Relaxed structures: Pd4Au3Al

Films of Pd4Au3Al with (100) faces were cut to different thicknesses. Each has the bulk's composition, and bare surfaces. Indices refer to the conventional cell of the ordered crystal (I4/mmm). On the tetragonal axes of the simpler crystal in which Al and Au aren't told apart, (100) is of the type {110}. The in-plane lattice was held at the bulk's, and all atoms relaxed.

Pd4Au3Al (I4/mmm), relaxed in PBEsol:
{"group": "I4/mmm", "cell": {"a": 4.085, "c": 14.688}, "sites": [["Al", "2b", 0, 0, 0.5], ["Au", "2a", 0, 0, 0], ["Au", "4e", 0, 0, 0.2493], ["Pd", "8g", 0, 0.5, 0.1191]]}

The (100) surface of Pd4Au3Al (I4/mmm), 4.1 Å film, relaxed in r2SCAN:
16
Lattice="14.714 0 0 0 4.1294 0 0 0 15.0401" pbc="T T F"
Au 7.357 2.065 5.948
Pd 5.508 0 6.351
Pd 9.206 0 6.351
Au 3.598 2.065 6.547
Au 11.116 2.065 6.547
Pd 1.499 0 6.778
Pd 13.215 0 6.778
Al 0 2.065 7.061
Al 7.357 0 7.979
Pd 5.858 2.065 8.262
Pd 8.856 2.065 8.262
Au 3.759 0 8.493
Au 10.955 0 8.493
Pd 1.849 2.065 8.69
Pd 12.865 2.065 8.69
Au 0 0 9.092

The (100) surface of Pd4Au3Al (I4/mmm), 4.1 Å film, relaxed in PBEsol:
16
Lattice="14.687 0 0 0 4.085 0 0 0 15.0401" pbc="T T F"
Au 7.343 2.042 5.993
Pd 5.489 0 6.365
Pd 9.198 0 6.365
Au 3.581 2.042 6.55
Au 11.106 2.042 6.55
Pd 1.53 0 6.783
Pd 13.157 0 6.783
Al 0 2.042 7.039
Al 7.343 0 8.001
Pd 5.813 2.042 8.257
Pd 8.874 2.042 8.257
Au 3.762 0 8.49
Au 10.925 0 8.49
Pd 1.854 2.042 8.675
Pd 12.833 2.042 8.675
Au 0 0 9.047

The (100) surface of Pd4Au3Al (I4/mmm), 6.1 Å film, relaxed in r2SCAN:
24
Lattice="14.714 0 0 0 4.1294 0 0 0 17.0801" pbc="T T F"
Au 7.357 2.065 6.293
Pd 1.604 0 6.41
Pd 13.11 0 6.41
Au 3.704 2.065 6.515
Au 11.01 2.065 6.515
Pd 5.629 0 6.629
Pd 9.085 0 6.629
Al 0 2.065 6.652
Au 0 0 8.54
Au 3.619 0 8.54
Al 7.357 0 8.54
Au 11.095 0 8.54
Pd 1.777 2.065 8.54
Pd 5.75 2.065 8.54
Pd 8.964 2.065 8.54
Pd 12.937 2.065 8.54
Al 0 2.065 10.428
Pd 5.629 0 10.452
Pd 9.085 0 10.452
Au 3.704 2.065 10.565
Au 11.01 2.065 10.565
Pd 1.604 0 10.67
Pd 13.11 0 10.67
Au 7.357 2.065 10.787

The (100) surface of Pd4Au3Al (I4/mmm), 6.1 Å film, relaxed in PBEsol:
24
Lattice="14.687 0 0 0 4.085 0 0 0 17.0801" pbc="T T F"
Au 7.343 2.042 6.409
Pd 1.653 0 6.46
Pd 13.034 0 6.46
Au 3.674 2.042 6.514
Au 11.013 2.042 6.514
Pd 5.604 0 6.653
Pd 9.083 0 6.653
Al 0 2.042 6.652
Au 0 0 8.54
Au 3.611 0 8.54
Al 7.343 0 8.54
Au 11.076 0 8.54
Pd 1.776 2.042 8.54
Pd 5.626 2.042 8.54
Pd 9.061 2.042 8.54
Pd 12.911 2.042 8.54
Pd 5.604 0 10.427
Pd 9.083 0 10.427
Al 0 2.042 10.428
Pd 1.653 0 10.62
Pd 13.034 0 10.62
Au 3.674 2.042 10.566
Au 11.013 2.042 10.566
Au 7.343 2.042 10.671

The (100) surface of Pd4Au3Al (I4/mmm), 8.2 Å film, relaxed in r2SCAN:
32
Lattice="14.714 0 0 0 4.1294 0 0 0 19.1202" pbc="T T F"
Au 7.357 2.065 6.328
Pd 1.517 0 6.535
Pd 5.546 0 6.547
Pd 9.168 0 6.547
Pd 13.197 0 6.535
Au 3.53 2.065 6.468
Au 11.184 2.065 6.468
Al 0 2.065 6.774
Al 7.357 0 8.351
Pd 5.532 2.065 8.395
Pd 9.182 2.065 8.395
Au 3.581 0 8.492
Au 11.133 0 8.492
Pd 1.736 2.065 8.665
Pd 12.978 2.065 8.665
Au 0 0 8.773
Au 7.357 2.065 10.347
Pd 5.621 0 10.456
Pd 9.093 0 10.456
Au 3.776 2.065 10.628
Au 10.938 2.065 10.628
Pd 1.825 0 10.725
Pd 12.889 0 10.725
Al 0 2.065 10.769
Al 7.357 0 12.346
Pd 1.811 2.065 12.573
Pd 5.84 2.065 12.585
Pd 8.874 2.065 12.585
Pd 12.903 2.065 12.573
Au 3.827 0 12.653
Au 10.887 0 12.653
Au 0 0 12.792

The (100) surface of Pd4Au3Al (I4/mmm), 8.2 Å film, relaxed in PBEsol:
32
Lattice="14.687 0 0 0 4.085 0 0 0 19.1202" pbc="T T F"
Au 7.343 2.042 6.379
Au 3.522 2.042 6.501
Au 11.165 2.042 6.501
Pd 1.538 0 6.582
Pd 5.519 0 6.566
Pd 9.168 0 6.566
Pd 13.149 0 6.582
Al 0 2.042 6.774
Al 7.343 0 8.359
Pd 5.507 2.042 8.409
Pd 9.18 2.042 8.409
Au 3.584 0 8.507
Au 11.103 0 8.507
Pd 1.741 2.042 8.669
Pd 12.946 2.042 8.669
Au 0 0 8.785
Au 7.343 2.042 10.335
Pd 5.603 0 10.451
Pd 9.084 0 10.451
Au 3.76 2.042 10.613
Au 10.927 2.042 10.613
Pd 1.836 0 10.711
Pd 12.851 0 10.711
Al 0 2.042 10.761
Al 7.343 0 12.347
Pd 5.806 2.042 12.538
Pd 8.881 2.042 12.538
Au 3.821 0 12.62
Au 10.866 0 12.62
Pd 1.824 2.042 12.554
Pd 12.863 2.042 12.554
Au 0 0 12.741

The (100) surface of Pd4Au3Al (I4/mmm), 10.2 Å film, relaxed in r2SCAN:
40
Lattice="14.714 0 0 0 4.1294 0 0 0 21.1603" pbc="T T F"
Au 7.357 2.065 6.255
Pd 1.585 0 6.475
Pd 5.615 0 6.538
Pd 9.099 0 6.538
Pd 13.129 0 6.475
Au 3.655 2.065 6.476
Au 11.059 2.065 6.476
Al 0 2.065 6.702
Al 7.357 0 8.44
Au 3.688 0 8.484
Au 11.026 0 8.484
Pd 5.694 2.065 8.453
Pd 9.02 2.065 8.453
Au 0 0 8.649
Pd 1.78 2.065 8.563
Pd 12.934 2.065 8.563
Pd 1.86 0 10.58
Pd 5.649 0 10.58
Pd 9.066 0 10.58
Pd 12.854 0 10.58
Al 0 2.065 10.58
Au 3.79 2.065 10.58
Au 7.357 2.065 10.58
Au 10.924 2.065 10.58
Au 0 0 12.511
Pd 1.78 2.065 12.597
Pd 12.934 2.065 12.597
Au 3.688 0 12.677
Al 7.357 0 12.72
Au 11.026 0 12.677
Pd 5.694 2.065 12.707
Pd 9.02 2.065 12.707
Al 0 2.065 14.458
Pd 5.615 0 14.622
Pd 9.099 0 14.622
Pd 1.585 0 14.685
Pd 13.129 0 14.685
Au 3.655 2.065 14.684
Au 11.059 2.065 14.684
Au 7.357 2.065 14.906

The (100) surface of Pd4Au3Al (I4/mmm), 10.2 Å film, relaxed in PBEsol:
40
Lattice="14.687 0 0 0 4.085 0 0 0 21.1603" pbc="T T F"
Au 7.343 2.042 6.347
Pd 1.623 0 6.526
Pd 13.064 0 6.526
Au 3.648 2.042 6.518
Au 11.039 2.042 6.518
Pd 5.592 0 6.584
Pd 9.095 0 6.584
Al 0 2.042 6.708
Au 3.678 0 8.513
Al 7.343 0 8.475
Au 11.009 0 8.513
Pd 5.646 2.042 8.49
Pd 9.041 2.042 8.49
Pd 1.782 2.042 8.575
Pd 12.905 2.042 8.575
Au 0 0 8.651
Pd 1.844 0 10.58
Pd 5.62 0 10.58
Pd 9.067 0 10.58
Pd 12.843 0 10.58
Al 0 2.042 10.58
Au 3.759 2.042 10.58
Au 7.343 2.042 10.58
Au 10.928 2.042 10.58
Au 0 0 12.509
Au 3.678 0 12.647
Au 11.009 0 12.647
Pd 1.782 2.042 12.585
Pd 12.905 2.042 12.585
Al 7.343 0 12.685
Pd 5.646 2.042 12.67
Pd 9.041 2.042 12.67
Al 0 2.042 14.452
Pd 1.623 0 14.634
Pd 5.592 0 14.576
Pd 9.095 0 14.576
Pd 13.064 0 14.634
Au 3.648 2.042 14.642
Au 11.039 2.042 14.642
Au 7.343 2.042 14.813
